Relaxed structures: VCr7

Films of VCr7 with (100) faces were cut to different thicknesses. Each has the bulk's composition, and bare surfaces. Indices refer to the conventional cell of the ordered crystal (I4/mmm). On the cubic axes of the simpler crystal in which V and Cr aren't told apart, (100) is of the type {110}. The in-plane lattice was held at the bulk's, and all atoms relaxed.

The (100) surface of VCr7 (I4/mmm), 4.0 Å film, relaxed in r2SCAN:
16
Lattice="11.3982 0 0 0 4.0213 0 0 0 14.9997" pbc="T T F"
V 5.699 2.011 6.419
Cr 4.188 0 6.563
Cr 7.21 0 6.563
Cr 2.806 2.011 6.626
Cr 8.593 2.011 6.626
Cr 1.376 0 6.655
Cr 10.022 0 6.655
Cr 0 2.011 6.727
Cr 5.699 0 8.273
Cr 4.323 2.011 8.344
Cr 7.075 2.011 8.344
Cr 2.894 0 8.374
Cr 8.505 0 8.374
Cr 1.511 2.011 8.437
Cr 9.887 2.011 8.437
V 0 0 8.58

The (100) surface of VCr7 (I4/mmm), 4.0 Å film, relaxed in PBEsol:
16
Lattice="11.3306 0 0 0 3.9993 0 0 0 14.9997" pbc="T T F"
V 5.665 2 6.429
Cr 4.174 0 6.576
Cr 7.157 0 6.576
Cr 2.794 2 6.622
Cr 8.536 2 6.622
Cr 1.372 0 6.661
Cr 9.958 0 6.661
Cr 0 2 6.709
Cr 5.665 0 8.29
Cr 4.293 2 8.339
Cr 7.038 2 8.339
Cr 2.871 0 8.378
Cr 8.46 0 8.378
Cr 1.492 2 8.424
Cr 9.839 2 8.424
V 0 0 8.571

The (100) surface of VCr7 (I4/mmm), 4.0 Å film, relaxed in r2SCAN+rVV10:
16
Lattice="11.3713 0 0 0 4.012 0 0 0 14.9997" pbc="T T F"
V 5.686 2.006 6.41
Cr 4.182 0 6.56
Cr 7.189 0 6.56
Cr 2.802 2.006 6.621
Cr 8.569 2.006 6.621
Cr 1.377 0 6.651
Cr 9.995 0 6.651
Cr 0 2.006 6.723
Cr 5.686 0 8.276
Cr 4.309 2.006 8.348
Cr 7.062 2.006 8.348
Cr 2.884 0 8.379
Cr 8.488 0 8.379
Cr 1.503 2.006 8.439
Cr 9.868 2.006 8.439
V 0 0 8.589

The (100) surface of VCr7 (I4/mmm), 6.0 Å film, relaxed in r2SCAN:
24
Lattice="11.3982 0 0 0 4.0213 0 0 0 16.9993" pbc="T T F"
Cr 1.422 0 6.534
Cr 9.976 0 6.534
V 5.699 2.011 6.453
Cr 4.226 0 6.578
Cr 7.173 0 6.578
Cr 0 2.011 6.568
Cr 2.852 2.011 6.587
Cr 8.546 2.011 6.587
V 0 0 8.5
Cr 2.85 0 8.5
Cr 5.699 0 8.5
Cr 8.548 0 8.5
Cr 1.437 2.011 8.5
Cr 4.272 2.011 8.5
Cr 7.126 2.011 8.5
Cr 9.961 2.011 8.5
Cr 4.226 0 10.422
Cr 7.173 0 10.422
Cr 0 2.011 10.432
Cr 2.852 2.011 10.413
Cr 8.546 2.011 10.413
Cr 1.422 0 10.465
Cr 9.976 0 10.465
V 5.699 2.011 10.546

The (100) surface of VCr7 (I4/mmm), 6.0 Å film, relaxed in PBEsol:
24
Lattice="11.3306 0 0 0 3.9993 0 0 0 16.9993" pbc="T T F"
V 5.665 2 6.465
Cr 1.416 0 6.551
Cr 4.202 0 6.586
Cr 7.128 0 6.586
Cr 9.914 0 6.551
Cr 0 2 6.572
Cr 2.837 2 6.595
Cr 8.494 2 6.595
V 0 0 8.5
Cr 2.831 0 8.5
Cr 5.665 0 8.5
Cr 8.5 0 8.5
Cr 1.424 2 8.5
Cr 4.252 2 8.5
Cr 7.078 2 8.5
Cr 9.906 2 8.5
Cr 1.416 0 10.448
Cr 4.202 0 10.413
Cr 7.128 0 10.413
Cr 9.914 0 10.448
Cr 0 2 10.428
Cr 2.837 2 10.405
Cr 8.494 2 10.405
V 5.665 2 10.535

The (100) surface of VCr7 (I4/mmm), 6.0 Å film, relaxed in r2SCAN+rVV10:
24
Lattice="11.3713 0 0 0 4.012 0 0 0 16.9993" pbc="T T F"
Cr 1.42 0 6.534
Cr 9.951 0 6.534
V 5.686 2.006 6.452
Cr 4.216 0 6.577
Cr 7.155 0 6.577
Cr 0 2.006 6.567
Cr 2.845 2.006 6.586
Cr 8.526 2.006 6.586
V 0 0 8.5
Cr 2.843 0 8.5
Cr 5.686 0 8.5
Cr 8.528 0 8.5
Cr 1.434 2.006 8.5
Cr 4.262 2.006 8.5
Cr 7.109 2.006 8.5
Cr 9.938 2.006 8.5
Cr 4.216 0 10.422
Cr 7.155 0 10.422
Cr 0 2.006 10.432
Cr 2.845 2.006 10.414
Cr 8.526 2.006 10.414
Cr 1.42 0 10.465
Cr 9.951 0 10.465
V 5.686 2.006 10.548

The (100) surface of VCr7 (I4/mmm), 8.0 Å film, relaxed in r2SCAN:
32
Lattice="11.3982 0 0 0 4.0213 0 0 0 18.999" pbc="T T F"
V 5.699 2.011 6.424
Cr 1.424 0 6.552
Cr 4.23 0 6.553
Cr 7.168 0 6.553
Cr 9.975 0 6.552
Cr 0 2.011 6.574
Cr 2.835 2.011 6.582
Cr 8.563 2.011 6.582
Cr 5.699 0 8.439
V 0 0 8.515
Cr 2.848 0 8.489
Cr 8.55 0 8.489
Cr 1.44 2.011 8.501
Cr 4.262 2.011 8.467
Cr 7.136 2.011 8.467
Cr 9.958 2.011 8.501
Cr 1.437 0 10.532
Cr 4.259 0 10.498
Cr 7.14 0 10.498
Cr 9.962 0 10.532
Cr 2.851 2.011 10.51
V 5.699 2.011 10.484
Cr 8.547 2.011 10.51
Cr 0 2.011 10.56
Cr 2.864 0 12.417
Cr 5.699 0 12.425
Cr 8.534 0 12.417
Cr 1.469 2.011 12.446
Cr 4.276 2.011 12.447
Cr 7.123 2.011 12.447
Cr 9.929 2.011 12.446
V 0 0 12.575

The (100) surface of VCr7 (I4/mmm), 8.0 Å film, relaxed in PBEsol:
32
Lattice="11.3306 0 0 0 3.9993 0 0 0 18.999" pbc="T T F"
V 5.665 2 6.445
Cr 1.414 0 6.572
Cr 4.207 0 6.569
Cr 7.124 0 6.569
Cr 9.917 0 6.572
Cr 0 2 6.585
Cr 2.816 2 6.593
Cr 8.515 2 6.593
Cr 5.665 0 8.447
V 0 0 8.523
Cr 2.832 0 8.497
Cr 8.499 0 8.497
Cr 1.429 2 8.509
Cr 4.241 2 8.475
Cr 7.09 2 8.475
Cr 9.902 2 8.509
Cr 1.425 0 10.524
Cr 4.236 0 10.49
Cr 7.094 0 10.49
Cr 9.906 0 10.524
Cr 2.833 2 10.502
V 5.665 2 10.476
Cr 8.497 2 10.502
Cr 0 2 10.552
Cr 2.849 0 12.406
Cr 5.665 0 12.414
Cr 8.481 0 12.406
Cr 1.459 2 12.43
Cr 4.252 2 12.427
Cr 7.079 2 12.427
Cr 9.872 2 12.43
V 0 0 12.554

The (100) surface of VCr7 (I4/mmm), 8.0 Å film, relaxed in r2SCAN+rVV10:
32
Lattice="11.3713 0 0 0 4.012 0 0 0 18.999" pbc="T T F"
V 5.686 2.006 6.426
Cr 1.42 0 6.554
Cr 4.221 0 6.554
Cr 7.151 0 6.554
Cr 9.951 0 6.554
Cr 0 2.006 6.577
Cr 2.828 2.006 6.583
Cr 8.544 2.006 6.583
Cr 5.686 0 8.441
V 0 0 8.518
Cr 2.842 0 8.492
Cr 8.53 0 8.492
Cr 1.437 2.006 8.503
Cr 4.253 2.006 8.47
Cr 7.118 2.006 8.47
Cr 9.935 2.006 8.503
Cr 1.433 0 10.529
Cr 4.249 0 10.496
Cr 7.122 0 10.496
Cr 9.939 0 10.529
Cr 2.844 2.006 10.507
V 5.686 2.006 10.481
Cr 8.527 2.006 10.507
Cr 0 2.006 10.558
Cr 2.858 0 12.416
Cr 5.686 0 12.422
Cr 8.513 0 12.416
Cr 1.465 2.006 12.445
Cr 4.265 2.006 12.445
Cr 7.106 2.006 12.445
Cr 9.906 2.006 12.445
V 0 0 12.573

The (100) surface of VCr7 (I4/mmm), 10.0 Å film, relaxed in r2SCAN:
40
Lattice="11.3982 0 0 0 4.0213 0 0 0 20.9987" pbc="T T F"
V 5.699 2.011 6.44
Cr 1.425 0 6.534
Cr 9.974 0 6.534
Cr 4.232 0 6.565
Cr 7.166 0 6.565
Cr 0 2.011 6.563
Cr 2.841 2.011 6.585
Cr 8.557 2.011 6.585
V 0 0 8.486
Cr 2.851 0 8.491
Cr 5.699 0 8.457
Cr 8.547 0 8.491
Cr 1.44 2.011 8.482
Cr 4.265 2.011 8.479
Cr 7.133 2.011 8.479
Cr 9.958 2.011 8.482
Cr 1.438 0 10.499
Cr 4.258 0 10.499
Cr 7.14 0 10.499
Cr 9.96 0 10.499
Cr 0 2.011 10.499
Cr 2.856 2.011 10.499
V 5.699 2.011 10.499
Cr 8.542 2.011 10.499
V 0 0 12.513
Cr 2.851 0 12.508
Cr 5.699 0 12.542
Cr 8.547 0 12.508
Cr 1.44 2.011 12.517
Cr 4.265 2.011 12.519
Cr 7.133 2.011 12.519
Cr 9.958 2.011 12.517
Cr 4.232 0 14.433
Cr 7.166 0 14.433
Cr 0 2.011 14.436
Cr 2.841 2.011 14.413
Cr 8.557 2.011 14.413
Cr 1.425 0 14.465
Cr 9.974 0 14.465
V 5.699 2.011 14.559

The (100) surface of VCr7 (I4/mmm), 10.0 Å film, relaxed in PBEsol:
40
Lattice="11.3306 0 0 0 3.9993 0 0 0 20.9987" pbc="T T F"
V 5.665 2 6.466
Cr 1.416 0 6.564
Cr 4.209 0 6.59
Cr 7.121 0 6.59
Cr 9.915 0 6.564
Cr 0 2 6.58
Cr 2.824 2 6.603
Cr 8.506 2 6.603
V 0 0 8.499
Cr 2.835 0 8.502
Cr 5.665 0 8.467
Cr 8.496 0 8.502
Cr 1.429 2 8.493
Cr 4.243 2 8.491
Cr 7.087 2 8.491
Cr 9.901 2 8.493
Cr 1.427 0 10.499
Cr 4.236 0 10.499
Cr 7.095 0 10.499
Cr 9.903 0 10.499
Cr 0 2 10.499
Cr 2.837 2 10.499
V 5.665 2 10.499
Cr 8.493 2 10.499
V 0 0 12.5
Cr 2.835 0 12.497
Cr 5.665 0 12.532
Cr 8.496 0 12.497
Cr 1.429 2 12.506
Cr 4.243 2 12.508
Cr 7.087 2 12.508
Cr 9.901 2 12.506
Cr 1.416 0 14.435
Cr 4.209 0 14.409
Cr 7.121 0 14.409
Cr 9.915 0 14.435
Cr 0 2 14.419
Cr 2.824 2 14.395
Cr 8.506 2 14.395
V 5.665 2 14.532

The (100) surface of VCr7 (I4/mmm), 10.0 Å film, relaxed in r2SCAN+rVV10:
40
Lattice="11.3713 0 0 0 4.012 0 0 0 20.9987" pbc="T T F"
V 5.686 2.006 6.441
Cr 1.421 0 6.538
Cr 9.95 0 6.538
Cr 4.222 0 6.569
Cr 7.149 0 6.569
Cr 0 2.006 6.566
Cr 2.835 2.006 6.588
Cr 8.537 2.006 6.588
V 0 0 8.49
Cr 2.845 0 8.495
Cr 5.686 0 8.46
Cr 8.527 0 8.495
Cr 1.437 2.006 8.486
Cr 4.256 2.006 8.484
Cr 7.116 2.006 8.484
Cr 9.935 2.006 8.486
Cr 1.435 0 10.499
Cr 4.248 0 10.499
Cr 7.123 0 10.499
Cr 9.936 0 10.499
Cr 0 2.006 10.499
Cr 2.849 2.006 10.499
V 5.686 2.006 10.499
Cr 8.522 2.006 10.499
V 0 0 12.509
Cr 2.845 0 12.503
Cr 5.686 0 12.538
Cr 8.527 0 12.503
Cr 1.437 2.006 12.513
Cr 4.256 2.006 12.515
Cr 7.116 2.006 12.515
Cr 9.935 2.006 12.513
Cr 4.222 0 14.43
Cr 7.149 0 14.43
Cr 0 2.006 14.432
Cr 2.835 2.006 14.411
Cr 8.537 2.006 14.411
Cr 1.421 0 14.461
Cr 9.95 0 14.461
V 5.686 2.006 14.557
